Relaxed structures: FePt12In3

One point defect at a time was put into FePt12In3: Fe-on-Pt antisite (site 4 of 5); In-on-Pt antisite (site 5 of 5). The perfect cell has 32 atoms. Its lattice was held, and the atoms relaxed.

A neutral Fe-on-Pt antisite (site 4 of 5) in FePt12In3 (P4/mmm), 32-atom cell, spin-polarized, relaxed in r2SCAN:
32
Lattice="-3.9899 3.9899 0 -3.9899 -3.9899 0 3.9899 0 15.8878" pbc="T T T"
Pt -5.909 -1.995 0.034
Pt -2.071 -1.995 0.034
Fe -3.99 -1.995 1.825
Pt -3.99 1.995 1.822
Pt -5.985 0 1.868
Pt -1.995 0 1.868
Pt -2.086 -1.995 3.852
In 0 -0.066 3.917
In -3.99 0.066 3.917
Pt -1.904 1.995 3.852
Pt -3.99 -1.995 5.927
Pt -5.985 0 5.897
Pt -1.995 0 5.897
Pt -3.99 1.995 5.945
Pt -2 -1.995 7.942
In -3.99 -0.002 7.947
In 0 0.002 7.947
Pt -1.99 1.995 7.942
Pt 0 -1.995 9.964
Pt -1.995 0 9.967
Pt 1.995 0 9.967
Pt 0 1.995 9.969
Pt -1.988 -1.995 11.994
In -3.99 -0.009 11.987
In 0 0.009 11.987
Pt -2.002 1.995 11.994
Pt 0 -1.995 14.022
Pt 0 1.995 14.047
Pt -1.995 0 14.055
Pt 1.995 0 14.055
Fe 0 0.007 15.883
Fe 0 3.983 15.883

A neutral Fe-on-Pt antisite (site 4 of 5) in FePt12In3 (P4/mmm), 32-atom cell, spin-polarized, relaxed in PBEsol:
32
Lattice="-3.9654 3.9654 0 -3.9654 -3.9654 0 3.9654 0 15.8047" pbc="T T T"
Fe -3.965 -3.933 0.031
Pt -5.873 -1.983 0.035
Pt -2.058 -1.983 0.035
Fe -3.965 -0.033 0.031
Fe -3.965 -1.983 1.796
Pt -5.948 0 1.848
Pt -1.983 0 1.848
Pt -3.965 1.983 1.808
Pt -2.058 -1.983 3.826
Pt -1.907 1.983 3.826
In -3.965 0.044 3.873
In 0 -0.044 3.873
Pt -3.965 -1.983 5.887
Pt -5.948 0 5.861
Pt -1.983 0 5.861
Pt -3.965 1.983 5.891
Pt -1.987 -1.983 7.897
In -3.965 0.002 7.899
In 0 -0.002 7.899
Pt -1.979 1.983 7.897
Pt 0 -1.983 9.92
Pt -1.983 0 9.917
Pt 1.983 0 9.917
Pt 0 1.983 9.918
Pt -1.974 -1.983 11.941
In -3.965 -0.016 11.935
In 0 0.016 11.935
Pt -1.991 1.983 11.941
Pt 0 -1.983 13.953
Pt -1.983 0 13.99
Pt 1.983 0 13.99
Pt 0 1.983 13.994

A neutral In-on-Pt antisite (site 5 of 5) in FePt12In3 (P4/mmm), 32-atom cell, spin-polarized, relaxed in r2SCAN:
32
Lattice="-3.9899 3.9899 0 -3.9899 -3.9899 0 3.9899 0 15.8878" pbc="T T T"
Pt -3.99 -1.995 1.841
Pt -5.985 0 1.833
Pt -1.995 0 1.833
Pt -3.99 1.995 1.75
In 0 -0.146 3.801
In -3.99 0.146 3.801
Pt -2.1 -1.995 3.898
Pt -1.89 1.995 3.898
In -3.99 -1.995 5.928
Pt -5.985 0 5.921
Pt -1.995 0 5.921
Pt -3.99 1.995 5.925
Pt -2.091 -1.995 7.946
Pt -1.899 1.995 7.946
In 0 -0.137 8.048
In -3.99 0.137 8.048
Pt -1.995 0 9.988
Pt 1.995 0 9.988
Pt 0 1.995 9.986
Pt 0 -1.995 10.064
Pt -2.005 -1.995 12.01
In -3.99 -0.02 12.009
In 0 0.02 12.009
Pt -1.985 1.995 12.01
Pt 0 -1.995 14.008
Pt -1.995 0 14.033
Pt 1.995 0 14.033
Pt 0 1.995 14.057
Fe 0 -3.96 15.855
Pt -1.964 -1.995 15.868
Pt 1.964 -1.995 15.868
Fe 0 -0.03 15.855

A neutral In-on-Pt antisite (site 5 of 5) in FePt12In3 (P4/mmm), 32-atom cell, spin-polarized, relaxed in PBEsol:
32
Lattice="-3.9654 3.9654 0 -3.9654 -3.9654 0 3.9654 0 15.8047" pbc="T T T"
Pt -3.965 1.983 1.745
Pt -3.965 -1.983 1.826
Pt -5.948 0 1.819
Pt -1.983 0 1.819
In 0 -0.134 3.786
In -3.965 0.134 3.786
Pt -2.077 -1.983 3.87
Pt -1.888 1.983 3.87
In -3.965 -1.983 5.897
Pt -5.948 0 5.888
Pt -1.983 0 5.888
Pt -3.965 1.983 5.893
Pt -2.067 -1.983 7.908
Pt -1.898 1.983 7.908
In 0 -0.126 8
In -3.965 0.126 8
Pt -1.983 0 9.938
Pt 1.983 0 9.938
Pt 0 1.983 9.934
Pt 0 -1.983 10.008
In -3.965 -0.018 11.946
In 0 0.018 11.946
Pt -1.992 -1.983 11.95
Pt -1.974 1.983 11.95
Pt 0 -1.983 13.94
Pt -1.983 0 13.963
Pt 1.983 0 13.963
Pt 0 1.983 13.985
Fe 0 -3.939 15.775
Pt -1.955 -1.983 15.785
Pt 1.955 -1.983 15.785
Fe 0 -0.026 15.775
